Magnetic moments of Cs2VW5O18 (Cmmm)

The starting structure is that of RbW3O9 (P2), with the W on one of its sites replaced by V, and Rb replaced by Cs.

VASP relaxed the atoms and the lattice in PBE+U, with PBE PAW potentials (O, V_pv, Cs_sv, W_sv), a 520 eV cutoff, Gaussian smearing of 0.05 eV, U = 3.25 eV on V d, U = 6.2 eV on W d and 4×3×4 k-points along the computed cell's own vectors. r2SCAN was run once at that geometry, with no U, from the same starting spins. The spins are collinear and spin–orbit coupling is left out, so no moment has an orbital part. An atom's moment is the part within a sphere round it, so the atoms' moments needn't add up to the cell's. In a test, such moments on V to Ni lay typically 0.2 to 0.4 μB from measured ordered moments.

Computing times, on virtual CPUs of a shared Intel Xeon server
Method | k-points | Work | Runs | Total CPU time
PBE+U (VASP) | 4×3×4 | 1 cell of 26 atoms, relaxed | 3 | 70 min
r2SCAN (VASP) | 4×3×4 | 1 cell of 26 atoms, fixed geometry | 1 | 69 min
A total includes any relaxation, mostly from another method's geometry, and further runs for band edges, spin states, other properties or references, whose cells and meshes can differ.

The PBE+U formation energy is against the pure elements, each relaxed by the same method but with no U on V or W. It includes the fitted corrections of Wang et al. (2021) that the Materials Project uses: −0.687 eV for each O, −1.700 eV for each V and −4.438 eV for each W. In a test on known compounds, such values lay typically 0.05 eV per atom from measured enthalpies, and over 0.18 in one case of ten. It doesn't show whether the crystal is stable against other compounds.

The crystal is orthorhombic, Cmmm (No. 65), with a = 7.514 Å, b = 12.968 Å, c = 7.749 Å. These and the sites are of the conventional cell, and the computed one has 26 atoms.

Element | Site | Position | Spin moment in PBE+U (μB) | Spin moment in r2SCAN (μB)
O | 8m | 1/4, 1/4, 0.2521 | 0.00 | 0.00
O | 4k | 0, 0, 0.2568 | −0.01 | −0.03
O | 8p | 0.1792, 0.1087, 0 | −0.02 | −0.03
O | 4j | 0, 0.2890, 1/2 | 0.00 | 0.00
O | 8q | 0.1865, 0.1064, 1/2 | 0.00 | 0.00
O | 4i | 0, 0.2925, 0 | 0.00 | −0.01
V | 2a | 0, 0, 0 | 0.96 | 0.75
Cs | 4l | 0, 1/2, 0.2443 | 0.00 | 0.00
W | 4f | 1/4, 1/4, 1/2 | 0.01 | 0.03
W | 2d | 0, 0, 1/2 | 0.04 | 0.07
W | 4e | 1/4, 1/4, 0 | 0.03 | 0.05

Property | Method and value
Net spin moment of the 26-atom cell | PBE+U gives 1.00 μB, r2SCAN gives 0.83 μB
Formation energy | PBE+U gives −2.298 eV/atom
Volume | PBE+U gives 14.52 Å³ per atom

In PBE+U the state given has parallel spins, and a gap at the computed k-points. Its spins started with sizes of 3 μB on V and 0.6 μB on W. The crystal was relaxed from a start with parallel spins. No other order was tried, so the true one is left open. The relaxation kept the symmetry of the atoms and their starting spins. Any distortions of under 0.02 Å were then averaged out. The crystal started in the space group P2 and ended in Cmmm.